Orthorhombic YFe2CoH6 from first principles

YFe2CoH6 was modelled from ScV2CoH6 (Amm2; itself made from ZrCoH3 by substitution) by replacing Sc by Y, then replacing V by Fe.

We optimised the atoms and lattice with plane-wave LDA in our DFT code, keeping the symmetry. We then ran PBE (VASP) on the result. For comparison we relaxed it with the machine-learned potential MACE-MPA-0.

Computing times, on virtual CPUs of a shared Intel Xeon (Granite Rapids) server
Method | k-points | One run
LDA (our DFT code) | 7×10×10 | 89 s on 6 CPUs
PBE (VASP) | 7×10×10 | not given
MACE-MPA-0 | n/a | under 1 s on 1 CPU
One run is the wall time to compute the 10-atom cell from scratch, at fixed geometry with those k-points, plus any analysis of its bands, orbitals and charges, which differs between methods.

The density of states is a broadened average over interpolated bands, and can be 20% or more from the value at the Fermi level itself. Bulk YFe2CoH6 was computed with parallel spins. At its relaxed geometry under LDA, one antiparallel start ends within 15 meV per magnetic atom, so the true order is left open.

{"space_group": "Amm2 (No. 38)", "abc_angstrom": [4.292, 3.363, 9.659], "angles": [90, 90, 90], "sites": [["H", "2b", 0.5, 0, 0.5936], ["H", "4c", 0.1792, 0, 0.1602], ["H", "4c", 0.1937, 0, 0.8049], ["H", "2a", 0, 0, 0.4552], ["Y", "2b", 0.5, 0, 0.3556], ["Fe", "2b", 0.5, 0, 0.0788], ["Fe", "2a", 0, 0, 0.643], ["Co", "2a", 0, 0, 0.9435]]}

Formation energy (eV/atom): LDA gives −0.230, MACE-MPA-0 gives −0.133
Spin moment per atom (μB): LDA gives 0.21, PBE gives 0.29
Volume per atom (Å³): LDA gives 6.97, MACE-MPA-0 gives 8.02
Density of states at E_F (states/eV per atom): LDA gives 0.64, PBE gives 0.61

It has no band gap in LDA, and the states at the Fermi level are mainly Fe d. r2SCAN in our DFT code has no result, as it didn't converge within the allowed steps.

At 0 K, MACE-MPA-0 finds almost no stiffness against one strain.